Crystal record: Ba4Ca5Se3Te6 (C2)

This crystal was modelled from Ca3STe2 (P-3m1) by replacing S by Se, then replacing 44.4% of the Ca by Ba in an ordered pattern.

The geometry is from HSE06 (our DFT code, 420 eV cutoff) under symmetry constraints. Single-point runs followed with G0W0@r2SCAN (VASP).

Computing times, on virtual CPUs of a shared AMD EPYC server
Method | k-points | One run
HSE06 (our DFT code) | 3×3×2 | 1.9 min on 4 CPUs
r2SCAN (our DFT code) | 3×3×2 | 72 s on 2 CPUs
MS1 (VASP) | 3×3×2 | not given
r2SCAN+D4 (VASP) | 3×3×2 | not given
r2SCAN0 (VASP) | 2×2×1 | not given
G0W0@r2SCAN (VASP) | 2×2×1 | not given
evGW0@PBEsol (VASP) | 2×2×1 | not given
One run is the wall time to compute the 18-atom cell from scratch, at fixed geometry with those k-points, plus any analysis of its bands, orbitals and charges, which differs between methods.

The G0W0@r2SCAN gap is rough, as its basis and k-mesh aren't fully converged. Spin-orbit coupling is left out of the properties listed below, though the crystal holds Te.

Band gap (eV): HSE06 gives 2.33, G0W0@r2SCAN gives 2.95
Formation energy (eV/atom): HSE06 gives −1.978
Volume per atom (Å³): HSE06 gives 35.18
Harmonic-mean hole mass (m_e): HSE06 gives 0.41

In HSE06 the gap is indirect. The self-consistent evGW0@PBEsol in the program VASP gives a band gap of 2.71 eV. LDA in our DFT code disagrees on the band gap, giving 1.27 eV. PBEsol in the program Quantum ESPRESSO disagrees on the band gap, giving 1.37 eV.

At 0 K, the machine-learned potential PET-MAD-S 1.6 finds no imaginary vibration in a supercell of 72 atoms. Its HSE06 energy of mixing from Ca3SeTe2 and Ba3SeTe2 in the P-3m1 structure is +49 meV/atom.

data_Ba4Ca5Se3Te6
_symmetry_space_group_name_H-M 'C2'
_symmetry_Int_Tables_number 5
_cell_length_a 8.047
_cell_length_b 13.856
_cell_length_c 11.359
_cell_angle_alpha 90
_cell_angle_beta 90.65
_cell_angle_gamma 90
loop_
_atom_site_label
_atom_site_fract_x
_atom_site_fract_y
_atom_site_fract_z
Se1 0 0.9993 0.5
Se2 0 0.3167 0.5
Se3 0 0.6814 0.5
Ba1 0 0.0009 0
Ba2 0 0.3386 0
Ca1 0 0.666 0
Ba3 0.1661 0.498 0.6484
Ca2 0.3384 0.3317 0.3489
Ca3 0.1617 0.1675 0.6507
Te1 0.1755 0.5077 0.1837
Te2 0.1556 0.8201 0.179
Te3 0.1762 0.1736 0.1789